Relaxed structures: Mo5B2Si

In Mo5B2Si, every Mo atom was replaced by Fe, Nb or W. Each began in the structure of Mo5B2Si, and the atoms and the lattice relaxed within its symmetry.

Fe5B2Si (I4/mcm), spin-polarized, relaxed in PBEsol (VASP):
{"group": "I4/mcm", "cell": {"a": 5.445, "c": 10.107}, "sites": [["B", "8h", 0.1218, 0.3782, 0], ["Fe", "4c", 0, 0, 0], ["Fe", "16l", 0.1669, 0.3331, 0.3633], ["Si", "4a", 0, 0, 0.25]]}

Nb5B2Si (I4/mcm), relaxed in PBEsol (VASP):
{"group": "I4/mcm", "cell": {"a": 6.204, "c": 11.564}, "sites": [["B", "8h", 0.113, 0.387, 0], ["Nb", "4c", 0, 0, 0], ["Nb", "16l", 0.1695, 0.3305, 0.3626], ["Si", "4a", 0, 0, 0.25]]}

Fe5B2Si (I4/mcm), held on the lattice of Mo5B2Si, spin-polarized, relaxed in PBEsol (VASP):
{"group": "I4/mcm", "cell": {"a": 6.001, "c": 11.029}, "sites": [["B", "8h", 0.1107, 0.3893, 0.5], ["Fe", "4c", 0, 0, 0], ["Fe", "16l", 0.1828, 0.3172, 0.1241], ["Si", "4a", 0, 0, 0.25]]}
